Relaxed structures: Al8PAs3Sb4

A uniaxial stress strained Al8PAs3Sb4 along [010]. Positive strain is tensile. Indices refer to the conventional cell of the ordered crystal (C2). On the tetragonal axes of the simpler crystal in which P and As aren't told apart, [010] is of the type <001>. The atoms and the rest of the lattice relaxed, so that the only stress is the imposed one.

Al8PAs3Sb4 (C2), -1.5% uniaxial strain along [010], relaxed in r2SCAN (VASP):
{"group": "C2", "cell": {"a": 8.396, "b": 11.57, "c": 8.4, "beta": 90.0}, "sites": [["Al", "4c", 0.0131, 0.0023, 0.2305], ["Al", "4c", 0.0134, 0.5, 0.737], ["Al", "4c", 0.2312, 0.2468, 0.9874], ["Al", "4c", 0.2362, 0.751, 0.4861], ["As", "2b", 0, 0.6251, 0.5], ["As", "4c", 0.2497, 0.875, 0.2473], ["P", "2a", 0, 0.1248, 0], ["Sb", "2a", 0, 0.6254, 0], ["Sb", "2b", 0, 0.1246, 0.5], ["Sb", "4c", 0.2498, 0.875, 0.7513]]}

Al8PAs3Sb4 (C2), -1.5% uniaxial strain along [010], relaxed in PBEsol (VASP):
{"group": "C2", "cell": {"a": 8.387, "b": 11.56, "c": 8.393, "beta": 90.0}, "sites": [["Al", "4c", 0.0129, 0.0024, 0.2303], ["Al", "4c", 0.0134, 0.4999, 0.7371], ["Al", "4c", 0.231, 0.2466, 0.9876], ["Al", "4c", 0.2363, 0.7511, 0.4861], ["As", "2b", 0, 0.6251, 0.5], ["As", "4c", 0.2495, 0.8749, 0.2471], ["P", "2a", 0, 0.1248, 0], ["Sb", "2a", 0, 0.6255, 0], ["Sb", "2b", 0, 0.1246, 0.5], ["Sb", "4c", 0.2498, 0.875, 0.7514]]}

Al8PAs3Sb4 (C2), -0.75% uniaxial strain along [010], relaxed in r2SCAN (VASP):
{"group": "C2", "cell": {"a": 8.375, "b": 11.658, "c": 8.379, "beta": 90.0}, "sites": [["Al", "4c", 0.0131, 0.0023, 0.2305], ["Al", "4c", 0.0135, 0.4999, 0.737], ["Al", "4c", 0.2312, 0.2468, 0.9874], ["Al", "4c", 0.2362, 0.751, 0.4861], ["As", "2b", 0, 0.6251, 0.5], ["As", "4c", 0.2496, 0.875, 0.2473], ["P", "2a", 0, 0.1248, 0], ["Sb", "2a", 0, 0.6254, 0], ["Sb", "2b", 0, 0.1247, 0.5], ["Sb", "4c", 0.2498, 0.875, 0.7513]]}

Al8PAs3Sb4 (C2), -0.75% uniaxial strain along [010], relaxed in PBEsol (VASP):
{"group": "C2", "cell": {"a": 8.365, "b": 11.648, "c": 8.371, "beta": 90.0}, "sites": [["Al", "4c", 0.0129, 0.0025, 0.2303], ["Al", "4c", 0.0135, 0.4999, 0.7371], ["Al", "4c", 0.231, 0.2467, 0.9876], ["Al", "4c", 0.2362, 0.7511, 0.4861], ["As", "2b", 0, 0.625, 0.5], ["As", "4c", 0.2494, 0.8749, 0.247], ["P", "2a", 0, 0.1249, 0], ["Sb", "2a", 0, 0.6254, 0], ["Sb", "2b", 0, 0.1246, 0.5], ["Sb", "4c", 0.2498, 0.875, 0.7514]]}

Al8PAs3Sb4 (C2), +0.75% uniaxial strain along [010], relaxed in r2SCAN (VASP):
{"group": "C2", "cell": {"a": 8.334, "b": 11.834, "c": 8.339, "beta": 90.0}, "sites": [["Al", "4c", 0.0131, 0.0024, 0.2304], ["Al", "4c", 0.0135, 0.4999, 0.7369], ["Al", "4c", 0.2312, 0.2468, 0.9874], ["Al", "4c", 0.2361, 0.751, 0.4861], ["As", "2b", 0, 0.625, 0.5], ["As", "4c", 0.2496, 0.875, 0.2473], ["P", "2a", 0, 0.1249, 0], ["Sb", "2a", 0, 0.6252, 0], ["Sb", "2b", 0, 0.1248, 0.5], ["Sb", "4c", 0.2498, 0.875, 0.7514]]}

Al8PAs3Sb4 (C2), +0.75% uniaxial strain along [010], relaxed in PBEsol (VASP):
{"group": "C2", "cell": {"a": 8.323, "b": 11.824, "c": 8.329, "beta": 90.0}, "sites": [["Al", "4c", 0.0129, 0.0025, 0.2302], ["Al", "4c", 0.0135, 0.4998, 0.737], ["Al", "4c", 0.231, 0.2467, 0.9876], ["Al", "4c", 0.2361, 0.7511, 0.486], ["As", "2b", 0, 0.625, 0.5], ["As", "4c", 0.2494, 0.8749, 0.247], ["P", "2a", 0, 0.1249, 0], ["Sb", "2a", 0, 0.6253, 0], ["Sb", "2b", 0, 0.1247, 0.5], ["Sb", "4c", 0.2498, 0.875, 0.7514]]}

Al8PAs3Sb4 (C2), +1.5% uniaxial strain along [010], relaxed in r2SCAN (VASP):
{"group": "C2", "cell": {"a": 8.315, "b": 11.922, "c": 8.32, "beta": 90.0}, "sites": [["Al", "4c", 0.0131, 0.0024, 0.2304], ["Al", "4c", 0.0135, 0.4998, 0.7369], ["Al", "4c", 0.2312, 0.2468, 0.9874], ["Al", "4c", 0.236, 0.751, 0.4861], ["As", "2b", 0, 0.625, 0.5], ["As", "4c", 0.2496, 0.875, 0.2473], ["P", "2a", 0, 0.1249, 0], ["Sb", "2a", 0, 0.6252, 0], ["Sb", "2b", 0, 0.1248, 0.5], ["Sb", "4c", 0.2498, 0.875, 0.7514]]}

Al8PAs3Sb4 (C2), +1.5% uniaxial strain along [010], relaxed in PBEsol (VASP):
{"group": "C2", "cell": {"a": 8.302, "b": 11.912, "c": 8.309, "beta": 90.0}, "sites": [["Al", "4c", 0.0129, 0.0025, 0.2302], ["Al", "4c", 0.0135, 0.4998, 0.737], ["Al", "4c", 0.231, 0.2467, 0.9876], ["Al", "4c", 0.236, 0.7511, 0.486], ["As", "2b", 0, 0.625, 0.5], ["As", "4c", 0.2493, 0.8749, 0.247], ["P", "2a", 0, 0.1249, 0], ["Sb", "2a", 0, 0.6252, 0], ["Sb", "2b", 0, 0.1248, 0.5], ["Sb", "4c", 0.2497, 0.875, 0.7514]]}

Al8PAs3Sb4 (C2), +1.5% uniaxial strain along [010], other dimensions held, relaxed in r2SCAN (VASP):
{"group": "C2", "cell": {"a": 8.355, "b": 11.922, "c": 8.359, "beta": 90.0}, "sites": [["Al", "4c", 0.013, 0.9976, 0.7695], ["Al", "4c", 0.0134, 0.5001, 0.263], ["Al", "4c", 0.2313, 0.7532, 0.0125], ["Al", "4c", 0.2361, 0.249, 0.5139], ["As", "2b", 0, 0.375, 0.5], ["As", "4c", 0.2496, 0.125, 0.7527], ["P", "2a", 0, 0.8751, 0], ["Sb", "2a", 0, 0.3748, 0], ["Sb", "2b", 0, 0.8751, 0.5], ["Sb", "4c", 0.2498, 0.125, 0.2486]]}

Al8PAs3Sb4 (C2), +1.5% uniaxial strain along [010], other dimensions held, relaxed in PBEsol (VASP):
{"group": "C2", "cell": {"a": 8.343, "b": 11.912, "c": 8.351, "beta": 90.0}, "sites": [["Al", "4c", 0.0128, 0.0025, 0.2303], ["Al", "4c", 0.0135, 0.4998, 0.7371], ["Al", "4c", 0.2311, 0.2467, 0.9876], ["Al", "4c", 0.2361, 0.7511, 0.4861], ["As", "2b", 0, 0.625, 0.5], ["As", "4c", 0.2494, 0.8749, 0.247], ["P", "2a", 0, 0.1249, 0], ["Sb", "2a", 0, 0.6252, 0], ["Sb", "2b", 0, 0.1248, 0.5], ["Sb", "4c", 0.2498, 0.875, 0.7514]]}
